Relaxed structures: In2Ge2O7

In In2Ge2O7, one In atom in 6 was replaced by Be, Ca or Y. All runs used one cell of 33 atoms, in which the atoms and the lattice relaxed.

In2Ge2O7 (C2/m), relaxed in LDA (CP2K):
{"group": "C2/m", "cell": {"a": 6.654, "b": 8.743, "c": 4.881, "beta": 102.15}, "sites": [["Ge", "4i", 0.234, 0, 0.409], ["In", "4g", 0, 0.3057, 0], ["O", "2c", 0, 0, 0.5], ["O", "4i", 0.0906, 0.5, 0.2733], ["O", "8j", 0.2414, 0.1658, 0.2149]]}

Be substituting for In in In2Ge2O7 (C2/m), 1 in 6, spin-polarized, relaxed in r2SCAN (our DFT code):
{"group": "C2", "cell": {"a": 12.607, "b": 9.029, "c": 7.266, "beta": 91.6}, "sites": [["Be", "2a", 0, 0.916, 0], ["Ge", "4c", 0.076, 0.6618, 0.7287], ["Ge", "4c", 0.1139, 0.1875, 0.6162], ["Ge", "4c", 0.1924, 0.1532, 0.0219], ["In", "2a", 0, 0.3663, 0], ["In", "4c", 0.1509, 0.8642, 0.3146], ["In", "4c", 0.1687, 0.483, 0.3403], ["O", "2b", 0, 0.2439, 0.5], ["O", "4c", 0.0065, 0.5095, 0.2297], ["O", "4c", 0.0134, 0.8213, 0.8059], ["O", "4c", 0.0778, 0.1914, 0.8467], ["O", "4c", 0.1079, 0.6773, 0.4939], ["O", "4c", 0.1182, 0.9909, 0.0779], ["O", "4c", 0.1562, 0.3237, 0.1257], ["O", "4c", 0.1631, 0.0169, 0.5469], ["O", "4c", 0.1937, 0.3396, 0.5644], ["O", "4c", 0.1988, 0.6025, 0.8191], ["O", "4c", 0.2172, 0.664, 0.167]]}

Be substituting for In in In2Ge2O7 (C2/m), 1 in 6, spin-polarized, relaxed in PBEsol (our DFT code):
{"group": "C2", "cell": {"a": 12.59, "b": 9.051, "c": 7.283, "beta": 91.84}, "sites": [["Be", "2a", 0, 0.9165, 0], ["Ge", "4c", 0.0754, 0.6623, 0.7271], ["Ge", "4c", 0.1144, 0.1868, 0.6175], ["Ge", "4c", 0.1926, 0.1531, 0.0217], ["In", "2a", 0, 0.3669, 0], ["In", "4c", 0.151, 0.8645, 0.3145], ["In", "4c", 0.169, 0.4832, 0.3403], ["O", "2b", 0, 0.245, 0.5], ["O", "4c", 0.0067, 0.5087, 0.2301], ["O", "4c", 0.0132, 0.8224, 0.8057], ["O", "4c", 0.0758, 0.1898, 0.8479], ["O", "4c", 0.1069, 0.6775, 0.4914], ["O", "4c", 0.1181, 0.99, 0.0778], ["O", "4c", 0.1567, 0.3256, 0.1233], ["O", "4c", 0.1629, 0.015, 0.548], ["O", "4c", 0.1936, 0.3405, 0.5644], ["O", "4c", 0.1995, 0.602, 0.8165], ["O", "4c", 0.2189, 0.6643, 0.1704]]}

Be substituting for In in In2Ge2O7 (C2/m), 1 in 6, spin-polarized, relaxed in r2SCAN+rVV10 (our DFT code):
{"group": "C2", "cell": {"a": 12.549, "b": 9.0, "c": 7.252, "beta": 91.42}, "sites": [["Be", "2a", 0, 0.9162, 0], ["Ge", "4c", 0.0766, 0.6617, 0.7279], ["Ge", "4c", 0.1134, 0.1878, 0.6168], ["Ge", "4c", 0.1923, 0.153, 0.0221], ["In", "2a", 0, 0.3675, 0], ["In", "4c", 0.1504, 0.8646, 0.3144], ["In", "4c", 0.1689, 0.4827, 0.3409], ["O", "2b", 0, 0.2466, 0.5], ["O", "4c", 0.0062, 0.509, 0.2308], ["O", "4c", 0.0143, 0.8217, 0.8056], ["O", "4c", 0.077, 0.1912, 0.8475], ["O", "4c", 0.1083, 0.6773, 0.4929], ["O", "4c", 0.1179, 0.9904, 0.0774], ["O", "4c", 0.157, 0.3246, 0.1251], ["O", "4c", 0.1622, 0.0163, 0.5475], ["O", "4c", 0.194, 0.3399, 0.5655], ["O", "4c", 0.1996, 0.6005, 0.818], ["O", "4c", 0.2166, 0.6641, 0.1664]]}

Ca substituting for In in In2Ge2O7 (C2/m), 1 in 6, spin-polarized, relaxed in r2SCAN (our DFT code):
{"group": "C2", "cell": {"a": 13.045, "b": 8.965, "c": 7.407, "beta": 91.39}, "sites": [["Ca", "2a", 0, 0.0447, 0], ["Ge", "4c", 0.0556, 0.3314, 0.2876], ["Ge", "4c", 0.1161, 0.838, 0.3726], ["Ge", "4c", 0.2326, 0.8294, 0.9521], ["In", "2a", 0, 0.643, 0], ["In", "4c", 0.1665, 0.5261, 0.6714], ["In", "4c", 0.1701, 0.1456, 0.6576], ["O", "2b", 0, 0.84, 0.5], ["O", "4c", 0.0102, 0.4968, 0.772], ["O", "4c", 0.0191, 0.1725, 0.7386], ["O", "4c", 0.0484, 0.8303, 0.1668], ["O", "4c", 0.1217, 0.3458, 0.4943], ["O", "4c", 0.1422, 0.2942, 0.1154], ["O", "4c", 0.1586, 0.6692, 0.9008], ["O", "4c", 0.1728, 0.9899, 0.8753], ["O", "4c", 0.1749, 0.0073, 0.4273], ["O", "4c", 0.1757, 0.6751, 0.4504], ["O", "4c", 0.2419, 0.3346, 0.8108]]}

Ca substituting for In in In2Ge2O7 (C2/m), 1 in 6, spin-polarized, relaxed in PBEsol (our DFT code):
{"group": "C2", "cell": {"a": 13.014, "b": 8.982, "c": 7.426, "beta": 91.12}, "sites": [["Ca", "2a", 0, 0.0441, 0], ["Ge", "4c", 0.0545, 0.3319, 0.2888], ["Ge", "4c", 0.1157, 0.8373, 0.3718], ["Ge", "4c", 0.232, 0.8301, 0.9526], ["In", "2a", 0, 0.6428, 0], ["In", "4c", 0.1668, 0.5264, 0.6709], ["In", "4c", 0.1699, 0.1449, 0.6578], ["O", "2b", 0, 0.8392, 0.5], ["O", "4c", 0.0107, 0.4989, 0.7708], ["O", "4c", 0.0188, 0.171, 0.7405], ["O", "4c", 0.05, 0.8311, 0.1626], ["O", "4c", 0.1202, 0.345, 0.4968], ["O", "4c", 0.1414, 0.2963, 0.1139], ["O", "4c", 0.1589, 0.668, 0.901], ["O", "4c", 0.1709, 0.991, 0.8773], ["O", "4c", 0.1749, 0.0078, 0.4271], ["O", "4c", 0.1758, 0.6731, 0.4484], ["O", "4c", 0.2426, 0.3344, 0.8093]]}

Ca substituting for In in In2Ge2O7 (C2/m), 1 in 6, spin-polarized, relaxed in r2SCAN+rVV10 (our DFT code):
{"group": "C2", "cell": {"a": 12.987, "b": 8.917, "c": 7.4, "beta": 91.36}, "sites": [["Ca", "2a", 0, 0.0466, 0], ["Ge", "4c", 0.056, 0.3306, 0.2878], ["Ge", "4c", 0.1162, 0.839, 0.3705], ["Ge", "4c", 0.2331, 0.8288, 0.9531], ["In", "2a", 0, 0.6425, 0], ["In", "4c", 0.1661, 0.5267, 0.6713], ["In", "4c", 0.1707, 0.1449, 0.657], ["O", "2b", 0, 0.8428, 0.5], ["O", "4c", 0.0099, 0.4973, 0.7706], ["O", "4c", 0.0191, 0.1711, 0.7359], ["O", "4c", 0.047, 0.8311, 0.166], ["O", "4c", 0.1237, 0.3457, 0.4929], ["O", "4c", 0.1406, 0.2929, 0.1115], ["O", "4c", 0.1591, 0.6675, 0.9026], ["O", "4c", 0.1733, 0.9898, 0.8753], ["O", "4c", 0.1745, 0.6747, 0.4495], ["O", "4c", 0.1746, 0.0097, 0.4244], ["O", "4c", 0.2426, 0.3344, 0.8096]]}

Y substituting for In in In2Ge2O7 (C2/m), 1 in 6, relaxed in r2SCAN (our DFT code):
{"group": "C2", "cell": {"a": 13.007, "b": 8.816, "c": 7.506, "beta": 92.38}, "sites": [["Ge", "4c", 0.0565, 0.3319, 0.2894], ["Ge", "4c", 0.1075, 0.8393, 0.3733], ["Ge", "4c", 0.2329, 0.828, 0.9573], ["In", "2a", 0, 0.6457, 0], ["In", "4c", 0.1659, 0.529, 0.6697], ["In", "4c", 0.172, 0.1429, 0.6565], ["O", "2b", 0, 0.8507, 0.5], ["O", "4c", 0.0078, 0.5001, 0.7714], ["O", "4c", 0.0196, 0.1702, 0.7473], ["O", "4c", 0.0583, 0.8377, 0.153], ["O", "4c", 0.117, 0.3423, 0.4997], ["O", "4c", 0.1455, 0.2878, 0.1274], ["O", "4c", 0.1584, 0.667, 0.9003], ["O", "4c", 0.1692, 0.9908, 0.8799], ["O", "4c", 0.1725, 0.6734, 0.4421], ["O", "4c", 0.1765, 0.0058, 0.4259], ["O", "4c", 0.2297, 0.3345, 0.8154], ["Y", "2a", 0, 0.0425, 0]]}

Y substituting for In in In2Ge2O7 (C2/m), 1 in 6, relaxed in PBEsol (our DFT code):
{"group": "C2", "cell": {"a": 12.977, "b": 8.839, "c": 7.509, "beta": 91.86}, "sites": [["Ge", "4c", 0.0561, 0.3321, 0.2899], ["Ge", "4c", 0.1085, 0.8393, 0.3715], ["Ge", "4c", 0.2314, 0.8284, 0.9589], ["In", "2a", 0, 0.6453, 0], ["In", "4c", 0.1656, 0.5288, 0.6695], ["In", "4c", 0.1719, 0.1422, 0.6567], ["O", "2b", 0, 0.854, 0.5], ["O", "4c", 0.0078, 0.5017, 0.77], ["O", "4c", 0.0195, 0.1691, 0.7492], ["O", "4c", 0.0586, 0.8383, 0.1506], ["O", "4c", 0.1162, 0.3414, 0.5013], ["O", "4c", 0.1451, 0.2888, 0.1242], ["O", "4c", 0.1585, 0.6649, 0.9017], ["O", "4c", 0.1674, 0.9914, 0.881], ["O", "4c", 0.172, 0.6715, 0.4411], ["O", "4c", 0.1767, 0.0075, 0.4251], ["O", "4c", 0.232, 0.3341, 0.812], ["Y", "2a", 0, 0.0418, 0]]}

Y substituting for In in In2Ge2O7 (C2/m), 1 in 6, relaxed in r2SCAN+rVV10 (our DFT code):
{"group": "C2", "cell": {"a": 12.937, "b": 8.757, "c": 7.514, "beta": 92.38}, "sites": [["Ge", "4c", 0.0569, 0.331, 0.2898], ["Ge", "4c", 0.107, 0.8407, 0.3717], ["Ge", "4c", 0.2338, 0.8271, 0.959], ["In", "2a", 0, 0.6452, 0], ["In", "4c", 0.1653, 0.5298, 0.6697], ["In", "4c", 0.1728, 0.1415, 0.6555], ["O", "2b", 0, 0.8563, 0.5], ["O", "4c", 0.0073, 0.5007, 0.7701], ["O", "4c", 0.02, 0.1685, 0.7443], ["O", "4c", 0.0576, 0.8387, 0.1521], ["O", "4c", 0.1189, 0.3422, 0.4982], ["O", "4c", 0.1431, 0.2852, 0.1227], ["O", "4c", 0.159, 0.6652, 0.9023], ["O", "4c", 0.1703, 0.9903, 0.8793], ["O", "4c", 0.171, 0.6732, 0.4415], ["O", "4c", 0.1766, 0.0084, 0.4225], ["O", "4c", 0.2299, 0.334, 0.814], ["Y", "2a", 0, 0.0454, 0]]}

Y substituting for In in In2Ge2O7 (C2/m), 1 in 6, relaxed in LDA (CP2K):
{"group": "C2", "cell": {"a": 12.807, "b": 8.706, "c": 7.471, "beta": 92.62}, "sites": [["Ge", "4c", 0.0576, 0.3308, 0.289], ["Ge", "4c", 0.1064, 0.8406, 0.3715], ["Ge", "4c", 0.2335, 0.8278, 0.9593], ["In", "2a", 0, 0.6445, 0], ["In", "4c", 0.165, 0.5303, 0.6693], ["In", "4c", 0.1724, 0.1404, 0.6566], ["O", "2b", 0, 0.8577, 0.5], ["O", "4c", 0.0069, 0.5004, 0.769], ["O", "4c", 0.019, 0.1688, 0.747], ["O", "4c", 0.057, 0.8398, 0.1524], ["O", "4c", 0.1182, 0.3409, 0.498], ["O", "4c", 0.1435, 0.2869, 0.1223], ["O", "4c", 0.1594, 0.6651, 0.9037], ["O", "4c", 0.1685, 0.9901, 0.8823], ["O", "4c", 0.1702, 0.6727, 0.4391], ["O", "4c", 0.1763, 0.0078, 0.4224], ["O", "4c", 0.2309, 0.334, 0.8139], ["Y", "2a", 0, 0.0449, 0]]}
